Computed properties of Zr3Pd2PtIn3 (P-62m)

Zr3Pd2PtIn3 was derived from TiPdIn (P-62m) by replacing 33.3% of the Pd by Pt in an ordered pattern, then replacing Ti by Zr.

r2SCAN: meta-GGA DFT (our DFT code), gave the structure
HSE06: hybrid DFT (our DFT code), relaxed for itself
PBEsol: plane-wave DFT (our DFT code), relaxed for itself
MACE-MPA-0: machine-learned potential, relaxed for itself

Computing times, on virtual CPUs of a shared AMD EPYC server
Method | k-points | One run
r2SCAN (our DFT code) | 5×5×11 | 64 s on 1 CPU
r2SCAN (VASP) | 5×5×11 | not given
PBEsol (our DFT code) | 5×5×11 | 38 s on 1 CPU
r2SCAN+rVV10 (our DFT code) | 5×5×11 | 41 s on 1 CPU
TASK (VASP) | 5×5×11 | not given
HSE06 (our DFT code) | 5×5×10 | 80 s on 8 CPUs
HISS (our DFT code) | 5×5×10 | 89 s on 8 CPUs
MACE-MPA-0 | n/a | under 1 s on 1 CPU
PBEsol+DMFT (w2dynamics) | 10×6×6 | not given
One run is the wall time to compute the 9-atom cell from scratch, at fixed geometry with those k-points, plus any analysis of its bands, orbitals and charges, which differs between methods. DMFT's k-points and times are for primitive cells, which can have fewer atoms, and one run covers its bands and all the iterations of its loop.

A machine-learned potential finds that this structure, once disturbed, distorts and gains at least 7 meV per atom. HSE06 tends to make a metal's bands too wide and its moments too large, so a GGA is often nearer to measurement. The density of states is a broadened average over interpolated bands, and can be 20% or more from the value at the Fermi level itself.

The crystal is hexagonal, P-62m (No. 189), with a = 7.465 Å, c = 3.648 Å. Its sites are Zr 3f (0, 0.3938, 0); Pt 1a (0, 0, 0); Pd 2d (1/3, 2/3, 1/2); In 3g (0, 0.7288, 1/2).

At 0 K, PBEsol finds no imaginary vibration at the zone centre, though MACE-MPA-0 finds it unstable, with imaginary vibration in a supercell of 18 atoms (down to 39i cm⁻¹).

Property | Method and value
Formation energy (eV/atom) | r2SCAN gives −0.739, HSE06 gives −0.803, PBEsol gives −0.688, MACE-MPA-0 gives −0.620
Volume per atom (Å³) | r2SCAN gives 19.56, HSE06 gives 19.45, PBEsol gives 19.08, MACE-MPA-0 gives 19.89
Bulk modulus (GPa) | PBEsol gives 142, MACE-MPA-0 gives 113
Density of states at E_F (states/eV per atom) | r2SCAN gives 0.37, HSE06 gives 0.27, PBEsol gives 0.47
Shear modulus (GPa) | PBEsol gives 53, MACE-MPA-0 gives 39
Debye temperature from elasticity (K) | PBEsol gives 288, MACE-MPA-0 gives 249
Highest phonon at Γ (cm⁻¹) | PBEsol gives 201, MACE-MPA-0 gives 171

It has no band gap in r2SCAN. It has none in HSE06 or HISS either. Dynamical mean-field theory (PBEsol+DMFT in w2dynamics; U = 5.1 eV and J = 0.7 eV on Pd d) describes the paramagnet at 600 K. Such results depend on U and J. The paramagnet is a Fermi liquid. It has a mass enhancement of 1.0 and no large unscreened d moment.